Relaxed structures: Hf15B3CN11

A second C atom was put on N sites at different distances from the first, in C-doped Hf5BN4. All runs used one cell of 30 atoms, in which the atoms and the lattice relaxed.

Hf15B3CN11 (Cm), relaxed in r2SCAN:
{"group": "Cm", "cell": {"a": 10.285, "b": 13.722, "c": 7.272, "beta": 134.97}, "sites": [["B", "2a", 0.0007, 0.5, 0.0011], ["B", "4b", 0.4992, 0.3329, 0.9989], ["C", "2a", 0.3022, 0, 0.4029], ["Hf", "2a", 0.0012, 0, 0.0026], ["Hf", "2a", 0.0969, 0.5, 0.7953], ["Hf", "2a", 0.2014, 0, 0.5997], ["Hf", "2a", 0.2996, 0.5, 0.3978], ["Hf", "2a", 0.3997, 0, 0.2016], ["Hf", "4b", 0, 0.3333, 0.0004], ["Hf", "4b", 0.0979, 0.1662, 0.7987], ["Hf", "4b", 0.2008, 0.3335, 0.6028], ["Hf", "4b", 0.3004, 0.1657, 0.3986], ["Hf", "4b", 0.4017, 0.3333, 0.201], ["N", "2a", 0.1005, 0, 0.7975], ["N", "2a", 0.1977, 0.5, 0.5947], ["N", "2a", 0.3985, 0.5, 0.2027], ["N", "4b", 0.1029, 0.3324, 0.801], ["N", "4b", 0.1969, 0.1675, 0.5967], ["N", "4b", 0.3022, 0.3341, 0.4042], ["N", "4b", 0.3988, 0.1675, 0.1998]]}

Hf15B3CN11 (Cm), relaxed in PBEsol:
{"group": "Cm", "cell": {"a": 10.22, "b": 13.649, "c": 7.226, "beta": 134.97}, "sites": [["B", "2a", 0.4993, 0, 0.999], ["B", "4b", 0.0007, 0.1671, 0.001], ["C", "2a", 0.1982, 0.5, 0.5974], ["Hf", "2a", 0.1009, 0.5, 0.7981], ["Hf", "2a", 0.1985, 0, 0.5991], ["Hf", "2a", 0.3004, 0.5, 0.4024], ["Hf", "2a", 0.4015, 0, 0.2044], ["Hf", "2a", 0.4993, 0.5, 0.9981], ["Hf", "4b", 0, 0.3333, 0.9997], ["Hf", "4b", 0.0994, 0.1667, 0.7982], ["Hf", "4b", 0.198, 0.334, 0.5987], ["Hf", "4b", 0.3011, 0.1665, 0.4003], ["Hf", "4b", 0.401, 0.3337, 0.202], ["N", "2a", 0.1014, 0, 0.7983], ["N", "2a", 0.3019, 0, 0.4047], ["N", "2a", 0.3991, 0.5, 0.2011], ["N", "4b", 0.1015, 0.3327, 0.801], ["N", "4b", 0.1986, 0.166, 0.5965], ["N", "4b", 0.3023, 0.3326, 0.4028], ["N", "4b", 0.3972, 0.1674, 0.1985]]}

Hf15B3C2N10 (C2/m), close pair, relaxed in r2SCAN:
{"group": "C2/m", "cell": {"a": 10.302, "b": 13.751, "c": 7.284, "beta": 135.0}, "sites": [["B", "2b", 0, 0.5, 0], ["B", "4g", 0, 0.1675, 0], ["C", "4i", 0.198, 0.5, 0.5963], ["Hf", "2a", 0, 0, 0], ["Hf", "4g", 0, 0.3333, 0], ["Hf", "4i", 0.0989, 0.5, 0.7959], ["Hf", "4i", 0.2009, 0, 0.5992], ["Hf", "8j", 0.0983, 0.1665, 0.7989], ["Hf", "8j", 0.1997, 0.3345, 0.6011], ["N", "4i", 0.1005, 0, 0.7963], ["N", "8j", 0.1026, 0.3318, 0.8018], ["N", "8j", 0.1967, 0.1665, 0.5962]]}

Hf15B3C2N10 (C2/m), close pair, relaxed in PBEsol:
{"group": "C2/m", "cell": {"a": 10.235, "b": 13.676, "c": 7.237, "beta": 134.99}, "sites": [["B", "2b", 0, 0.5, 0], ["B", "4g", 0, 0.1674, 0], ["C", "4i", 0.1984, 0.5, 0.5968], ["Hf", "2a", 0, 0, 0], ["Hf", "4g", 0, 0.3332, 0], ["Hf", "4i", 0.1, 0.5, 0.7963], ["Hf", "4i", 0.1991, 0, 0.5971], ["Hf", "8j", 0.0995, 0.1666, 0.7983], ["Hf", "8j", 0.1981, 0.3342, 0.5984], ["N", "4i", 0.1005, 0, 0.7975], ["N", "8j", 0.1024, 0.3321, 0.8019], ["N", "8j", 0.1976, 0.1664, 0.5968]]}

Hf15B3C2N10 (Cm), far pair, relaxed in r2SCAN:
{"group": "Cm", "cell": {"a": 10.302, "b": 13.743, "c": 7.283, "beta": 134.96}, "sites": [["B", "2a", 0.3318, 0.5, 0.998], ["B", "4b", 0.3332, 0.1662, 0.9999], ["C", "4b", 0.1355, 0.1672, 0.4032], ["Hf", "2a", 0.0343, 0.5, 0.6027], ["Hf", "2a", 0.1347, 0, 0.3999], ["Hf", "2a", 0.2343, 0.5, 0.2004], ["Hf", "2a", 0.3336, 0, 0.0013], ["Hf", "2a", 0.4309, 0.5, 0.7983], ["Hf", "4b", 0.0348, 0.1667, 0.5997], ["Hf", "4b", 0.1341, 0.3324, 0.3992], ["Hf", "4b", 0.2328, 0.1665, 0.2014], ["Hf", "4b", 0.3346, 0.3333, 0.0031], ["Hf", "4b", 0.4301, 0.1669, 0.7954], ["N", "2a", 0.0292, 0, 0.5972], ["N", "2a", 0.1356, 0.5, 0.4046], ["N", "2a", 0.2325, 0, 0.1988], ["N", "2a", 0.4378, 0, 0.8026], ["N", "4b", 0.0299, 0.3341, 0.5951], ["N", "4b", 0.2324, 0.3341, 0.2019], ["N", "4b", 0.4353, 0.3342, 0.7993]]}

Hf15B3C2N10 (Cm), far pair, relaxed in PBEsol:
{"group": "Cm", "cell": {"a": 10.235, "b": 13.667, "c": 7.238, "beta": 134.96}, "sites": [["B", "2a", 0.3347, 0.5, 0.0018], ["B", "4b", 0.3334, 0.1663, 0.0001], ["C", "4b", 0.0316, 0.3328, 0.5973], ["Hf", "2a", 0.0307, 0.5, 0.5976], ["Hf", "2a", 0.1343, 0, 0.4005], ["Hf", "2a", 0.2344, 0.5, 0.2021], ["Hf", "2a", 0.3331, 0, 0.999], ["Hf", "2a", 0.4334, 0.5, 0.7987], ["Hf", "4b", 0.031, 0.1673, 0.5981], ["Hf", "4b", 0.1337, 0.3333, 0.4025], ["Hf", "4b", 0.2349, 0.1669, 0.2042], ["Hf", "4b", 0.3326, 0.3334, 0.9979], ["Hf", "4b", 0.4345, 0.1665, 0.7982], ["N", "2a", 0.0319, 0, 0.5962], ["N", "2a", 0.1366, 0.5, 0.4025], ["N", "2a", 0.2295, 0, 0.1975], ["N", "2a", 0.4344, 0, 0.8015], ["N", "4b", 0.1361, 0.166, 0.4043], ["N", "4b", 0.2315, 0.334, 0.2], ["N", "4b", 0.4342, 0.3339, 0.7988]]}
